Relaxed structures: KRbSn2O3

One point defect at a time was put into KRbSn2O3: K vacancy; Rb vacancy; Sn vacancy. The perfect cell has 28 atoms. Its lattice was held, and the atoms relaxed.

A neutral K vacancy in KRbSn2O3 (R-3m), 28-atom cell, relaxed in PBE (VASP):
{"group": "R-3m", "cell": {"a": 12.331, "c": 15.117}, "sites": [["K", "9d", 0, 0.5, 0.5], ["O", "18g", 0, 0.2646, 0.5], ["O", "18h", 0.0829, 0.1658, 0.1597], ["Rb", "3a", 0, 0, 0], ["Rb", "9e", 0, 0.5, 0], ["Sn", "6c", 0, 0, 0.2305], ["Sn", "18h", 0.005, 0.5025, 0.2361]]}

A neutral Rb vacancy in KRbSn2O3 (R-3m), 28-atom cell, relaxed in PBE (VASP):
{"group": "R-3m", "cell": {"a": 12.331, "c": 15.117}, "sites": [["K", "3b", 0, 0, 0.5], ["K", "9d", 0, 0.5, 0.5], ["O", "18g", 0, 0.2493, 0.5], ["O", "18h", 0.086, 0.1721, 0.1766], ["Rb", "9e", 0, 0.5, 0], ["Sn", "6c", 0, 0, 0.236], ["Sn", "18h", 0.0038, 0.5019, 0.7654]]}

A neutral Sn vacancy in KRbSn2O3 (R-3m), 28-atom cell, spin-polarized, relaxed in PBE (VASP):
{"group": "R3m", "cell": {"a": 12.331, "c": 15.117}, "sites": [["K", "3a", 0, 0, 0.4828], ["K", "9b", 0.0525, 0.5263, 0.495], ["O", "9b", 0.0855, 0.1709, 0.1798], ["O", "9b", 0.1834, 0.0917, 0.8521], ["O", "18c", 0.0911, 0.4232, 0.1568], ["Rb", "3a", 0, 0, 0.9791], ["Rb", "9b", 0.1728, 0.3456, 0.3377], ["Sn", "3a", 0, 0, 0.2389], ["Sn", "9b", 0.0101, 0.505, 0.7648], ["Sn", "9b", 0.0184, 0.5092, 0.2357]]}
